Hexagonal TiBiS2 from first principles

TiBiS2 was derived from TiBiSe2 (P-6m2) by replacing Se by S.

Method
The geometry is from r2SCAN (our DFT code, 500 eV cutoff) under symmetry constraints. Values from the hybrid HSE06 (our DFT code) and PBEsol (our DFT code) follow a separate relaxation.

Computing times, on virtual CPUs of a shared AMD EPYC server
Method | k-points | One run
r2SCAN (our DFT code) | 11×11×4 | 45 s on 1 CPU
PBEsol (our DFT code) | 11×11×4 | 33 s on 1 CPU
rSCAN (VASP) | 11×11×4 | not given
TM (VASP) | 11×11×4 | not given
HSE06 (our DFT code) | 9×9×3 | 84 s on 2 CPUs
PBEsol+DMFT (w2dynamics) | 16×16×6 | not given
One run is the wall time to compute the 4-atom cell from scratch, at fixed geometry with those k-points, plus any analysis of its bands, orbitals and charges, which differs between methods. DMFT's k-points and times are for primitive cells, which can have fewer atoms, and one run covers its bands and all the iterations of its loop.

r2SCAN tends to overstate a metal's moments. The formation energy's elemental references include the S8 molecule. HSE06 tends to make a metal's bands too wide and its moments too large, so a GGA is often nearer to measurement. The density of states is a broadened average over interpolated bands, and can be 20% or more from the value at the Fermi level itself. Bulk TiBiS2 was computed with parallel spins. At its relaxed geometry under PBEsol, the lower of two antiparallel starts ends within 15 meV per magnetic atom, so the true order is left open. That test may not hold for r2SCAN, which finds much larger moments.

Properties
Property | r2SCAN | HSE06 | PBEsol
Formation energy (eV/atom) | −1.091 | −1.051 | −1.024
Spin moment per atom (μB) | 0.21 | 0.24 | 0.05
Volume per atom (Å³) | 21.93 | 21.65 | 20.95
Bulk modulus (GPa) | n/a | 76 | 76
Density of states at E_F (states/eV per atom) | 0.29 | 0.15 | 0.69
Highest phonon at Γ (cm⁻¹) | 389 | 409 | 412

It has no band gap in r2SCAN, and the states at the Fermi level are mainly Bi p and Ti d. It has none in HSE06 either. Dynamical mean-field theory (PBEsol+DMFT in w2dynamics; U = 3.7 eV and J = 0.57 eV on Ti d; a static U of 3 eV on S p) describes the paramagnet at 600 K. Such results depend on U and J, and some true Mott insulators stay metals. The paramagnet is a metal whose quasiparticles are damped, so its mass enhancement is rough. It has a mass enhancement of 1.4 and no large unscreened d moment.

Stability
At 0 K, r2SCAN finds no imaginary vibration at the zone centre, though the machine-learned potential PET-OMat-S finds a vibration that is very soft or unstable.

Structure
The crystal is hexagonal (P-6m2). Its primitive cell in JSON:
{"lattice_angstrom": [[3.4396, 0.0, 0.0], [-1.7198, 2.9788, 0.0], [0.0, 0.0, 8.5612]], "species": ["Ti", "S", "S", "Bi"], "fractional": [[0.3333, 0.6667, 0.5], [0.0, 0.0, 0.3296], [0.0, 0.0, 0.6704], [0.0, 0.0, 0.0]]}